Relaxed structures: ThGa2

In ThGa2, one Th atom in 8 was replaced by Y or Ta. All runs used one cell of 24 atoms, in which the atoms and the lattice relaxed.

ThGa2 (P6/mmm), relaxed in r2SCAN:
{"group": "P6/mmm", "cell": {"a": 4.236, "c": 4.286}, "sites": [["Ga", "2d", "1/3", "2/3", 0.5], ["Th", "1a", 0, 0, 0]]}

Y substituting for Th in ThGa2 (P6/mmm), 1 in 8, relaxed in r2SCAN:
{"group": "P6/mmm", "cell": {"a": 8.454, "c": 8.545}, "sites": [["Ga", "4h", "1/3", "2/3", 0.2503], ["Ga", "12o", 0.1661, 0.3322, 0.2478], ["Th", "1b", 0, 0, 0.5], ["Th", "3f", 0, 0.5, 0], ["Th", "3g", 0, 0.5, 0.5], ["Y", "1a", 0, 0, 0]]}

Y substituting for Th in ThGa2 (P6/mmm), 1 in 8, relaxed in PBEsol:
{"group": "P6/mmm", "cell": {"a": 8.423, "c": 8.363}, "sites": [["Ga", "4h", "1/3", "2/3", 0.25], ["Ga", "12o", 0.1661, 0.3322, 0.248], ["Th", "1b", 0, 0, 0.5], ["Th", "3f", 0, 0.5, 0], ["Th", "3g", 0, 0.5, 0.5], ["Y", "1a", 0, 0, 0]]}

Ta substituting for Th in ThGa2 (P6/mmm), 1 in 8, relaxed in r2SCAN:
{"group": "P6/mmm", "cell": {"a": 8.444, "c": 8.325}, "sites": [["Ga", "4h", "1/3", "2/3", 0.2475], ["Ga", "12o", 0.1642, 0.3283, 0.242], ["Ta", "1a", 0, 0, 0], ["Th", "1b", 0, 0, 0.5], ["Th", "3f", 0, 0.5, 0], ["Th", "3g", 0, 0.5, 0.5]]}

Ta substituting for Th in ThGa2 (P6/mmm), 1 in 8, relaxed in PBEsol:
{"group": "P6/mmm", "cell": {"a": 8.417, "c": 8.148}, "sites": [["Ga", "4h", "1/3", "2/3", 0.2472], ["Ga", "12o", 0.1642, 0.3284, 0.2422], ["Ta", "1a", 0, 0, 0], ["Th", "1b", 0, 0, 0.5], ["Th", "3f", 0, 0.5, 0], ["Th", "3g", 0, 0.5, 0.5]]}
